Ca3SSe2 (P-3m1)

This crystal was built from Sr3SSe2 (P-3m1) by replacing Sr by Ca.

r2SCAN: meta-GGA DFT (VASP), gave the structure
HSE06: hybrid DFT (VASP), at the r2SCAN geometry

Computing times, on virtual CPUs of a shared Intel Xeon server
Method | k-points | One run
r2SCAN (VASP) | 7×7×3 | 3.1 min on 1 CPU
mTASK (VASP) | 7×7×3 | 11 min on 1 CPU
r2SCANh (VASP) | 4×4×2 | 3.7 min on 2 CPUs
HSE06 (VASP) | 4×4×2 | 4.5 min on 2 CPUs
One run is the wall time to compute the 6-atom cell from scratch, at fixed geometry with those k-points, plus any analysis of its bands, orbitals and charges, which differs between methods.

The formation energy's elemental references include the S8 molecule. A mobility here is the drift mobility that phonons alone allow, with no impurities, defects or alloy disorder; a Hall mobility can be 0.6 to 2 times that. It is from the Boltzmann equation at the r2SCAN geometry, with bands fitted to a separate HSE06 run and spin–orbit coupling added. The phonons and couplings are PBEsol's, as the program for them takes no meta-GGA. The phonons are adjusted to match the speeds of sound and zone-centre vibrations of r2SCAN (VASP), and PBEsol's permittivity is lowered by a rule tuned to measured ones. In tests with r2SCAN the mobility was 0.7 to 1.2 times the highest measured one for the purest crystals (Si, Ge, GaAs and InP). Across 33 crystals this ratio was typically 1.3, as it was with PBEsol, and between 0.8 and 5 in four cases out of five. A change of under about 10% can be numerical.

Band gap (eV): r2SCAN gives 2.53, HSE06 gives 3.07
Formation energy (eV/atom): r2SCAN gives −2.360
Volume per atom (Å³): r2SCAN gives 25.20
Electron mobility at 300 K (mean over directions), in cm²/(V s): r2SCAN gives 69.1

In r2SCAN the gap is indirect; the valence edge is mainly Se p; the conduction edge is mainly Ca d. mTASK in the program VASP disagrees on the band gap, giving 3.93 eV. GLLB-SC in the program GPAW has no result, as it didn't converge within the allowed steps.

At 0 K, r2SCAN finds no imaginary vibration at the zone centre.

The crystal is trigonal (P-3m1). Its primitive cell in extended XYZ format, in Å:
6
Lattice="4.1452 0 0 -2.0726 3.5899 0 0 0 10.1615" pbc="T T T"
S 0 0 5.081
Se 0 2.393 8.43
Se 2.073 1.197 1.732
Ca 0 0 0
Ca 0 2.393 3.465
Ca 2.073 1.197 6.696